Relaxed structures: Pb3Se2Te

Films of Pb3Se2Te with (110) faces were cut to different thicknesses. Each has the bulk's composition, and bare surfaces. Indices refer to the conventional cell of the ordered crystal (P2/m). On the cubic axes of the simpler crystal in which Se and Te aren't told apart, (110) is of the type {211}. The in-plane lattice was held at the bulk's, and all atoms relaxed.

Pb3Se2Te (P2/m), relaxed in HSE06 (VASP):
{"group": "P2/m", "cell": {"a": 7.703, "b": 4.447, "c": 10.898, "beta": 90.03}, "sites": [["Pb", "1a", 0, 0, 0], ["Pb", "1e", 0.5, 0.5, 0], ["Pb", "2m", 0.3416, 0, 0.3427], ["Pb", "2n", 0.1749, 0.5, 0.6623], ["Se", "1c", 0, 0, 0.5], ["Se", "1h", 0.5, 0.5, 0.5], ["Se", "2m", 0.3335, 0, 0.833], ["Te", "2n", 0.1668, 0.5, 0.1733]]}

The (110) surface of Pb3Se2Te (P2/m), 3.8 Å film, relaxed in HSE06 (VASP):
12
Lattice="10.8961 -0.0003 0 -0.0042 8.8954 0 0 0 15.6073" pbc="T T F"
Pb 4.361 0.002 6.238
Pb 3.932 4.449 6.673
Te 8.856 0.001 6.822
Se 1.761 0.003 6.868
Pb 0 2.226 7.804
Se 5.448 2.226 7.804
Pb -0.002 6.673 7.804
Se 5.446 6.673 7.804
Se 9.135 4.449 8.74
Te 2.04 4.45 8.785
Pb 6.964 0.002 8.934
Pb 6.535 4.45 9.369

The (110) surface of Pb3Se2Te (P2/m), 3.8 Å film, relaxed in PBEsol (VASP):
12
Lattice="10.776 0.0012 0 -0.0029 8.7985 0 0 0 15.6073" pbc="T T F"
Pb 4.347 0.002 6.236
Pb 3.844 4.401 6.7
Se 1.732 0.002 6.849
Te 8.776 0.003 6.757
Pb 0 2.202 7.804
Se 5.388 2.202 7.804
Pb -0.001 6.601 7.804
Se 5.387 6.601 7.804
Se 9.044 4.402 8.758
Pb 6.932 0.003 8.908
Te 2 4.402 8.85
Pb 6.429 4.402 9.371

The (110) surface of Pb3Se2Te (P2/m), 3.8 Å film, relaxed in r2SCAN (VASP):
12
Lattice="10.917 0.0003 0 -0.0037 8.9136 0 0 0 15.6073" pbc="T T F"
Pb 4.385 0.002 6.234
Pb 3.922 4.458 6.681
Te 8.875 0.002 6.794
Se 1.792 0.003 6.917
Pb 0 2.23 7.804
Se 5.459 2.231 7.804
Pb -0.002 6.687 7.804
Se 5.457 6.687 7.804
Se 9.125 4.458 8.69
Te 2.042 4.459 8.813
Pb 6.995 0.003 8.926
Pb 6.532 4.459 9.374

The (110) surface of Pb3Se2Te (P2/m), 7.6 Å film, relaxed in HSE06 (VASP):
24
Lattice="10.8961 -0.0003 0 -0.0042 8.8954 0 0 0 19.4179" pbc="T T F"
Te 8.98 0.014 6.132
Se 9.119 4.5 6.374
Pb 3.598 4.431 7.001
Pb 3.475 0.007 7.12
Pb 10.584 2.304 7.256
Pb 10.545 6.664 7.427
Se 5.077 6.683 7.819
Se 5.064 2.203 7.884
Pb 7.41 4.497 8.753
Pb 7.349 8.868 8.764
Te 1.718 4.461 9.392
Se 1.889 8.887 9.49
Se 9.003 6.686 9.928
Te 9.177 2.216 10.026
Pb 3.485 2.18 10.665
Pb 3.542 6.705 10.654
Se 5.832 4.474 11.534
Se 5.814 8.89 11.599
Pb 0.35 0.013 11.99
Pb 0.312 4.374 12.161
Pb 7.421 6.67 12.298
Pb 7.298 2.246 12.417
Se 1.776 2.178 13.044
Te 1.916 6.663 13.286

The (110) surface of Pb3Se2Te (P2/m), 7.6 Å film, relaxed in PBEsol (VASP):
24
Lattice="10.776 0.0012 0 -0.0029 8.7985 0 0 0 19.4179" pbc="T T F"
Te 8.926 0.008 6.166
Se 9.126 4.45 6.394
Pb 3.581 4.369 7.066
Pb 3.456 0.028 7.161
Pb 10.582 2.249 7.291
Pb 10.538 6.618 7.471
Se 5.06 6.617 7.892
Se 5.059 2.178 8.009
Pb 7.38 4.456 8.725
Pb 7.299 8.757 8.781
Te 1.656 4.408 9.399
Se 1.783 0 9.453
Te 9.121 2.198 10.019
Se 8.993 6.606 9.965
Pb 3.475 6.648 10.637
Pb 3.397 2.15 10.693
Se 5.718 4.428 11.409
Se 5.714 8.788 11.526
Pb 0.236 8.786 11.947
Pb 0.195 4.357 12.127
Pb 7.321 6.578 12.257
Pb 7.196 2.237 12.352
Se 1.65 2.156 13.024
Te 1.851 6.598 13.251

The (110) surface of Pb3Se2Te (P2/m), 7.6 Å film, relaxed in r2SCAN (VASP):
24
Lattice="10.917 0.0003 0 -0.0037 8.9136 0 0 0 19.4179" pbc="T T F"
Te 8.996 0.012 6.122
Se 9.158 4.506 6.365
Pb 3.599 4.438 7.001
Pb 3.468 0.012 7.117
Pb 10.627 2.297 7.249
Pb 10.587 6.684 7.417
Se 5.086 6.701 7.814
Se 5.075 2.205 7.891
Pb 7.43 4.508 8.739
Pb 7.36 8.88 8.764
Te 1.724 4.472 9.402
Se 1.878 8.908 9.493
Se 9.035 6.697 9.925
Te 9.193 2.219 10.016
Pb 3.487 2.184 10.679
Pb 3.554 6.725 10.654
Se 5.842 4.486 11.527
Se 5.828 8.904 11.604
Pb 0.33 0.007 12
Pb 0.29 4.394 12.169
Pb 7.449 6.679 12.3
Pb 7.318 2.253 12.417
Se 1.759 2.185 13.053
Te 1.921 6.679 13.296

The (110) surface of Pb3Se2Te (P2/m), 11.4 Å film, relaxed in HSE06 (VASP):
36
Lattice="10.8961 -0.0003 0 -0.0042 8.8954 0 0 0 23.2284" pbc="T T F"
Te 8.773 8.892 6.292
Se 8.913 4.504 6.584
Pb 3.828 4.403 6.833
Pb 3.579 0.042 7.025
Pb 10.467 2.295 7.363
Pb 10.474 6.665 7.547
Se 5.242 6.702 7.746
Se 5.279 2.19 7.891
Pb 7.301 8.813 8.924
Te 1.839 4.447 9.027
Pb 7.332 4.56 8.971
Se 1.914 8.89 9.223
Te 9.112 2.224 10.155
Se 9.167 6.679 10.187
Pb 3.745 6.701 10.391
Pb 3.707 2.194 10.456
Pb 0.002 0.004 11.614
Se 5.45 0.004 11.614
Pb 0 4.452 11.614
Se 5.448 4.451 11.614
Pb 7.151 2.202 12.838
Pb 7.189 6.709 12.773
Se 1.728 2.224 13.042
Te 1.784 6.679 13.074
Se 8.982 0.013 14.005
Te 9.057 4.456 14.201
Pb 3.595 0.09 14.304
Pb 3.564 4.343 14.257
Se 5.617 6.713 15.337
Se 5.654 2.201 15.483
Pb 0.421 2.238 15.681
Pb 0.429 6.608 15.866
Pb 7.317 8.86 16.203
Pb 7.068 4.5 16.395
Se 1.982 4.399 16.644
Te 2.122 0.011 16.937

The (110) surface of Pb3Se2Te (P2/m), 11.4 Å film, relaxed in PBEsol (VASP):
36
Lattice="10.776 0.0012 0 -0.0029 8.7985 0 0 0 23.2284" pbc="T T F"
Te 8.666 8.794 6.365
Se 8.835 4.449 6.647
Pb 3.787 4.342 6.856
Pb 3.55 0.065 7.043
Pb 10.386 2.246 7.453
Pb 10.38 6.609 7.625
Se 5.22 6.635 7.73
Se 5.284 2.171 7.917
Pb 7.22 4.512 9.002
Pb 7.195 8.703 8.997
Te 1.805 4.399 9.053
Se 1.858 8.797 9.231
Te 8.978 2.202 10.207
Se 9.055 6.606 10.254
Pb 3.704 6.629 10.371
Pb 3.657 2.176 10.459
Pb 0.002 0.004 11.614
Se 5.39 0.005 11.614
Pb 0.001 4.403 11.614
Se 5.389 4.404 11.614
Pb 7.12 6.632 12.769
Pb 7.073 2.179 12.858
Se 1.722 2.201 12.974
Te 1.799 6.606 13.021
Se 8.919 0.011 13.997
Pb 3.582 0.105 14.232
Pb 3.558 4.296 14.226
Te 8.972 4.408 14.175
Se 5.493 6.637 15.312
Se 5.557 2.173 15.498
Pb 0.397 2.199 15.603
Pb 0.391 6.562 15.776
Pb 7.227 8.743 16.185
Pb 6.99 4.466 16.373
Se 1.943 4.359 16.582
Te 2.111 0.014 16.863

The (110) surface of Pb3Se2Te (P2/m), 11.4 Å film, relaxed in r2SCAN (VASP):
36
Lattice="10.917 0.0003 0 -0.0037 8.9136 0 0 0 23.2284" pbc="T T F"
Te 8.78 8.911 6.278
Se 8.926 4.511 6.572
Pb 3.828 4.408 6.821
Pb 3.574 0.05 7.014
Pb 10.491 2.294 7.35
Pb 10.498 6.681 7.528
Se 5.247 6.719 7.734
Se 5.291 2.194 7.893
Pb 7.306 8.827 8.925
Te 1.843 4.457 9.03
Pb 7.34 4.574 8.965
Se 1.911 8.91 9.223
Te 9.126 2.228 10.149
Se 9.191 6.694 10.179
Pb 3.749 6.716 10.389
Pb 3.711 2.2 10.463
Pb 0.002 0.004 11.614
Se 5.46 0.004 11.614
Pb 0 4.461 11.614
Se 5.459 4.461 11.614
Pb 7.168 2.206 12.84
Pb 7.207 6.722 12.766
Se 1.727 2.227 13.049
Te 1.792 6.693 13.08
Se 9.006 0.011 14.005
Te 9.075 4.465 14.199
Pb 3.611 0.094 14.304
Pb 3.577 4.348 14.263
Se 5.626 6.728 15.336
Se 5.67 2.203 15.494
Pb 0.42 2.241 15.701
Pb 0.426 6.628 15.879
Pb 7.343 8.872 16.215
Pb 7.09 4.514 16.407
Se 1.991 4.411 16.656
Te 2.137 0.011 16.95
